Relaxed structures from a DFT study of As on Ga's site in GaN (P63mc)

They can include metastable forms and reference structures, such as a clean host or a free molecule. Learned potentials proposed many of the starting structures, and made any amorphous part.

A periodic cell (AsGa35N36, charge +2), relaxed in DD-RSH-CAM:
72
Lattice="9.5516 0 0 4.7758 8.2719 0 0 0 10.3689" pbc="T T T"
Ga 3.222 1.873 0.019
Ga 6.344 1.874 0.019
Ga 4.782 4.597 0.005
Ga 7.922 4.61 0.018
Ga 11.194 4.608 0.019
Ga 6.362 7.311 0.018
Ga 12.758 7.313 0.019
Ga 9.561 7.356 0.015
N 9.554 1.838 1.819
N 7.958 4.594 1.95
N 6.368 7.347 1.949
N 3.188 1.839 1.951
N 6.37 1.84 1.951
N 4.778 4.593 1.954
N 11.149 4.593 1.951
N 12.741 7.348 1.951
N 9.555 7.351 1.959
Ga 1.636 0.893 2.588
Ga 4.779 0.913 2.606
Ga 7.921 0.894 2.592
Ga 3.193 3.678 2.609
Ga 6.364 3.679 2.61
Ga 9.554 3.724 2.59
Ga 4.779 6.424 2.609
Ga 7.967 6.436 2.605
Ga 11.143 6.435 2.606
N 1.593 0.925 4.523
N 7.973 0.925 4.526
N 9.559 3.673 4.524
N 4.784 0.923 4.553
N 3.191 3.679 4.554
N 6.376 3.679 4.555
N 4.784 6.437 4.553
N 7.968 6.436 4.552
N 11.153 6.436 4.553
Ga 3.192 1.842 5.18
Ga 6.373 1.843 5.181
Ga 9.559 1.841 5.158
Ga 4.783 4.598 5.187
Ga 7.964 4.599 5.179
Ga 11.154 4.599 5.18
Ga 6.374 7.352 5.178
Ga 9.559 7.356 5.185
Ga 12.745 7.352 5.181
N 3.181 1.833 7.149
N 9.555 1.837 7.119
N 4.778 4.593 7.141
N 7.968 4.591 7.148
N 11.14 4.591 7.149
N 6.371 7.357 7.147
N 9.555 7.351 7.14
N 12.739 7.358 7.15
N 6.377 1.833 7.15
Ga 1.587 0.922 7.718
Ga 7.972 0.923 7.722
Ga 9.554 3.666 7.719
Ga 4.78 0.912 7.765
Ga 3.19 3.677 7.766
Ga 6.367 3.678 7.766
Ga 4.779 6.428 7.766
Ga 7.968 6.436 7.763
Ga 11.142 6.436 7.765
N 4.784 0.919 9.73
N 3.191 3.679 9.725
N 6.375 3.68 9.726
N 4.784 6.434 9.725
N 7.97 6.439 9.73
N 11.151 6.438 9.731
N 1.499 0.98 9.763
N 8.07 0.982 9.767
N 9.558 3.559 9.766
As 9.562 1.839 10.363

A periodic cell (AsGa35N36), relaxed in DD-RSH-CAM:
72
Lattice="9.5516 0 0 4.7758 8.2719 0 0 0 10.3689" pbc="T T T"
Ga 4.784 4.598 0.018
Ga 9.56 7.355 0.018
N 3.173 1.829 1.94
N 6.382 1.83 1.94
N 7.974 4.588 1.946
N 11.134 4.587 1.942
N 6.371 7.366 1.946
N 12.738 7.366 1.941
N 4.779 4.594 1.964
N 9.554 7.351 1.962
Ga 4.779 0.921 2.589
Ga 3.179 3.671 2.592
Ga 6.38 3.67 2.594
Ga 4.779 6.444 2.593
Ga 7.96 6.431 2.59
Ga 11.15 6.431 2.589
Ga 1.621 0.903 2.691
Ga 7.936 0.903 2.69
Ga 9.555 3.708 2.692
N 9.553 1.837 2.759
N 4.782 0.923 4.54
N 3.192 3.679 4.547
N 6.377 3.677 4.548
N 4.783 6.438 4.547
N 7.964 6.435 4.54
N 11.153 6.435 4.54
N 1.697 0.868 4.644
N 7.87 0.866 4.643
N 9.562 3.792 4.645
Ga 9.558 1.841 4.927
Ga 3.22 1.844 5.208
Ga 6.345 1.842 5.208
Ga 4.784 4.598 5.177
Ga 7.951 4.62 5.208
Ga 11.168 4.621 5.209
Ga 6.386 7.33 5.207
Ga 12.73 7.329 5.208
Ga 9.558 7.354 5.171
N 9.553 1.835 7.015
N 4.779 4.594 7.141
N 9.554 7.35 7.139
N 3.205 1.849 7.158
N 6.351 1.847 7.159
N 7.944 4.603 7.157
N 11.165 4.604 7.159
N 6.37 7.329 7.155
N 12.739 7.328 7.157
Ga 1.573 0.93 7.648
Ga 7.983 0.929 7.651
Ga 9.555 3.649 7.651
Ga 4.778 0.913 7.784
Ga 3.194 3.68 7.782
Ga 6.365 3.679 7.781
Ga 4.779 6.426 7.781
Ga 7.966 6.434 7.783
Ga 11.143 6.434 7.784
N 1.541 0.958 9.629
N 8.027 0.957 9.632
N 9.562 3.605 9.633
N 4.784 0.918 9.742
N 3.194 3.68 9.74
N 6.376 3.681 9.739
N 4.785 6.435 9.739
N 7.97 6.437 9.743
N 11.149 6.438 9.742
Ga 3.183 1.847 10.362
Ga 6.384 1.846 10.362
As 9.561 1.837 10.35
Ga 7.967 4.586 10.366
Ga 11.153 4.587 10.363
Ga 6.366 7.361 10.365
Ga 12.753 7.361 10.362

A periodic cell (AsGa35N36, charge +1, net moment 1 μB), relaxed in DD-RSH-CAM:
72
Lattice="9.5516 0 0 4.7758 8.2719 0 0 0 10.3689" pbc="T T T"
Ga 6.338 1.849 0.005
Ga 3.219 1.86 0.012
Ga 4.788 4.602 -0.001
Ga 7.945 4.607 0.012
Ga 11.18 4.609 0.013
Ga 6.374 7.331 0.01
Ga 12.731 7.321 0.004
Ga 9.557 7.354 0.004
N 9.57 1.847 1.939
N 3.192 1.841 1.955
N 6.375 1.839 1.951
N 4.782 4.596 1.95
N 7.966 4.594 1.954
N 11.152 4.596 1.956
N 6.373 7.355 1.953
N 9.556 7.352 1.954
N 12.742 7.354 1.95
Ga 1.629 0.905 2.608
Ga 4.783 0.916 2.597
Ga 7.942 0.907 2.6
Ga 3.195 3.68 2.602
Ga 6.37 3.679 2.599
Ga 9.561 3.712 2.61
Ga 4.781 6.431 2.598
Ga 7.968 6.436 2.598
Ga 11.147 6.437 2.597
N 1.604 0.922 4.548
N 4.785 0.922 4.545
N 7.969 0.923 4.541
N 3.196 3.682 4.549
N 6.378 3.683 4.546
N 4.788 6.437 4.545
N 7.969 6.437 4.548
N 11.152 6.437 4.545
N 9.562 3.683 4.551
Ga 3.199 1.846 5.182
Ga 6.371 1.846 5.176
Ga 9.56 1.841 5.17
Ga 4.786 4.6 5.186
Ga 7.964 4.602 5.186
Ga 11.159 4.602 5.184
Ga 12.746 7.349 5.176
Ga 6.377 7.351 5.184
Ga 9.561 7.356 5.184
N 3.186 1.839 7.139
N 6.362 1.84 7.13
N 9.548 1.832 7.135
N 4.78 4.595 7.14
N 7.963 4.593 7.145
N 11.148 4.592 7.141
N 12.737 7.343 7.13
N 6.37 7.351 7.143
N 9.553 7.35 7.138
Ga 1.599 0.919 7.734
Ga 7.945 0.908 7.724
Ga 9.557 3.675 7.737
Ga 4.776 0.914 7.771
Ga 3.191 3.677 7.772
Ga 6.368 3.675 7.771
Ga 4.777 6.431 7.77
Ga 7.965 6.434 7.773
Ga 11.142 6.433 7.771
N 1.593 0.943 9.735
N 4.772 0.916 9.727
N 7.926 0.901 9.706
N 3.196 3.682 9.731
N 6.378 3.676 9.73
N 9.571 3.652 9.738
N 4.782 6.442 9.73
N 7.965 6.433 9.732
N 11.141 6.426 9.728
As 9.544 1.825 10.359
